Relaxed structures: KPbF2Br

Films of KPbF2Br with (100) faces were cut to different thicknesses. Each has the bulk's composition, and bare surfaces. Indices refer to the conventional cell of the ordered crystal (Cmcm). On the tetragonal axes of the simpler crystal in which K and Pb aren't told apart, (100) is of the type {110}. The in-plane lattice was held at the bulk's, and all atoms relaxed.

The (100) surface of KPbF2Br (Cmcm), 5.9 Å film, relaxed in HSE06:
20
Lattice="5.8152 0 0 0 13.2813 0 0 0 18.6352" pbc="T T F"
F 0 0 5.929
F 2.908 0 5.929
Pb 1.454 1.228 7.117
Pb 4.361 12.053 7.117
Br 4.361 3.825 7.774
Br 1.454 9.456 7.774
F 0 0 8.54
F 2.908 0 8.54
K 1.454 5.093 8.525
K 4.361 8.189 8.525
K 4.361 1.548 10.11
F 0 6.641 10.095
F 2.908 6.641 10.095
K 1.454 11.733 10.11
Br 1.454 2.816 10.861
Br 4.361 10.465 10.861
Pb 4.361 5.413 11.519
Pb 1.454 7.869 11.519
F 0 6.641 12.707
F 2.908 6.641 12.707

The (100) surface of KPbF2Br (Cmcm), 5.9 Å film, relaxed in PBEsol:
20
Lattice="5.7475 0 0 0 12.9859 0 0 0 18.6352" pbc="T T F"
F 0 0 6.279
F 2.874 0 6.279
Pb 1.437 1.234 7.487
Pb 4.311 11.751 7.487
Br 4.311 3.571 7.846
Br 1.437 9.414 7.846
K 1.437 4.926 8.282
K 4.311 8.059 8.282
F 0 0 8.922
F 2.874 0 8.922
F 0 6.493 9.713
F 2.874 6.493 9.713
K 4.311 1.567 10.353
K 1.437 11.419 10.353
Br 1.437 2.922 10.79
Br 4.311 10.064 10.79
Pb 4.311 5.258 11.148
Pb 1.437 7.727 11.148
F 0 6.493 12.356
F 2.874 6.493 12.356

The (100) surface of KPbF2Br (Cmcm), 5.9 Å film, relaxed in r2SCAN:
20
Lattice="5.7862 0 0 0 13.0828 0 0 0 18.6352" pbc="T T F"
F 0 0 6.117
F 2.893 0 6.117
Pb 1.447 1.238 7.309
Pb 4.34 11.845 7.309
Br 4.34 3.693 7.815
Br 1.447 9.39 7.815
K 1.447 5.013 8.386
K 4.34 8.07 8.386
F 0 0 8.731
F 2.893 0 8.731
F 0 6.541 9.905
F 2.893 6.541 9.905
K 4.34 1.529 10.249
K 1.447 11.554 10.249
Br 1.447 2.848 10.82
Br 4.34 10.234 10.82
Pb 4.34 5.303 11.327
Pb 1.447 7.779 11.327
F 0 6.541 12.518
F 2.893 6.541 12.518

The (100) surface of KPbF2Br (Cmcm), 11.9 Å film, relaxed in HSE06:
40
Lattice="5.8152 0 0 0 13.2813 0 0 0 24.5773" pbc="T T F"
F 0 0 6.195
F 2.908 0 6.195
Pb 1.454 1.204 7.407
Pb 4.361 12.077 7.407
Br 4.361 3.651 7.848
Br 1.454 9.631 7.848
K 1.454 5.061 8.13
K 4.361 8.22 8.13
F 0 0 8.824
F 2.908 0 8.824
F 0 6.641 9.569
F 2.908 6.641 9.569
K 4.361 1.427 10.568
K 1.454 11.854 10.568
Br 1.454 3.271 10.871
Pb 4.361 5.324 10.945
Pb 1.454 7.957 10.945
Br 4.361 10.011 10.871
F 0 0 12.31
F 2.908 0 12.31
F 0 6.641 12.267
F 2.908 6.641 12.267
Pb 1.454 1.316 13.632
Pb 4.361 11.965 13.632
Br 4.361 3.37 13.706
Br 1.454 9.911 13.706
K 1.454 5.213 14.009
K 4.361 8.068 14.009
F 0 0 15.008
F 2.908 0 15.008
F 0 6.641 15.754
F 2.908 6.641 15.754
K 4.361 1.579 16.447
K 1.454 11.702 16.447
Br 1.454 2.99 16.73
Br 4.361 10.291 16.73
Pb 4.361 5.436 17.17
Pb 1.454 7.845 17.17
F 0 6.641 18.382
F 2.908 6.641 18.382

The (100) surface of KPbF2Br (Cmcm), 11.9 Å film, relaxed in PBEsol:
40
Lattice="5.7475 0 0 0 12.9859 0 0 0 24.5773" pbc="T T F"
F 0 0 6.327
F 2.874 0 6.327
Pb 1.437 1.205 7.565
Pb 4.311 11.781 7.565
Br 4.311 3.483 7.964
Br 1.437 9.503 7.964
K 1.437 4.908 8.152
K 4.311 8.078 8.152
F 0 0 8.979
F 2.874 0 8.979
F 0 6.493 9.516
F 2.874 6.493 9.516
K 4.311 1.408 10.674
K 1.437 11.577 10.674
Br 1.437 3.213 10.904
Pb 4.311 5.164 10.903
Pb 1.437 7.822 10.903
Br 4.311 9.773 10.904
F 0 6.493 12.224
F 2.874 6.493 12.224
F 0 0 12.353
F 2.874 0 12.353
Pb 1.437 1.329 13.675
Br 4.311 3.28 13.673
Br 1.437 9.706 13.673
Pb 4.311 11.657 13.675
K 1.437 5.085 13.903
K 4.311 7.901 13.903
F 0 0 15.062
F 2.874 0 15.062
F 0 6.493 15.598
F 2.874 6.493 15.598
K 4.311 1.585 16.426
K 1.437 11.401 16.426
Br 1.437 3.01 16.613
Br 4.311 9.976 16.613
Pb 4.311 5.288 17.012
Pb 1.437 7.698 17.012
F 0 6.493 18.251
F 2.874 6.493 18.251

The (100) surface of KPbF2Br (Cmcm), 11.9 Å film, relaxed in r2SCAN:
40
Lattice="5.7862 0 0 0 13.0828 0 0 0 24.5773" pbc="T T F"
F 0 0 6.302
F 2.893 0 6.302
Pb 1.447 1.212 7.521
Pb 4.34 11.871 7.521
Br 4.34 3.554 7.88
Br 1.447 9.529 7.88
K 1.447 4.981 8.105
K 4.34 8.102 8.105
F 0 0 8.935
F 2.893 0 8.935
F 0 6.541 9.537
F 2.893 6.541 9.537
K 4.34 1.417 10.636
K 1.447 11.666 10.636
Br 1.447 3.224 10.864
Pb 4.34 5.22 10.913
Pb 1.447 7.862 10.913
Br 4.34 9.859 10.864
F 0 6.541 12.235
F 2.893 6.541 12.235
F 0 0 12.343
F 2.893 0 12.343
Pb 1.447 1.321 13.664
Br 4.34 3.318 13.714
Br 1.447 9.765 13.714
Pb 4.34 11.762 13.664
K 1.447 5.125 13.941
K 4.34 7.958 13.941
F 0 0 15.04
F 2.893 0 15.04
F 0 6.541 15.643
F 2.893 6.541 15.643
K 4.34 1.561 16.472
K 1.447 11.522 16.472
Br 1.447 2.987 16.697
Br 4.34 10.096 16.697
Pb 4.34 5.33 17.057
Pb 1.447 7.753 17.057
F 0 6.541 18.275
F 2.893 6.541 18.275
